Relaxed structures: MnNi2Sn

In MnNi2Sn, every Mn atom was replaced by Li, V or Cu. Each began in the structure of MnNi2Sn, and the atoms and the lattice relaxed within its symmetry.

LiNi2Sn (Fm-3m), relaxed in PBE:
{"group": "Fm-3m", "cell": {"a": 6.009}, "sites": [["Li", "4a", 0, 0, 0], ["Ni", "8c", 0.25, 0.25, 0.25], ["Sn", "4b", 0, 0, 0.5]]}

LiNi2Sn (Fm-3m), held on the lattice of MnNi2Sn, spin-polarized, relaxed in PBE:
{"group": "Fm-3m", "cell": {"a": 6.058}, "sites": [["Li", "4a", 0, 0, 0], ["Ni", "8c", 0.25, 0.25, 0.25], ["Sn", "4b", 0, 0, 0.5]]}
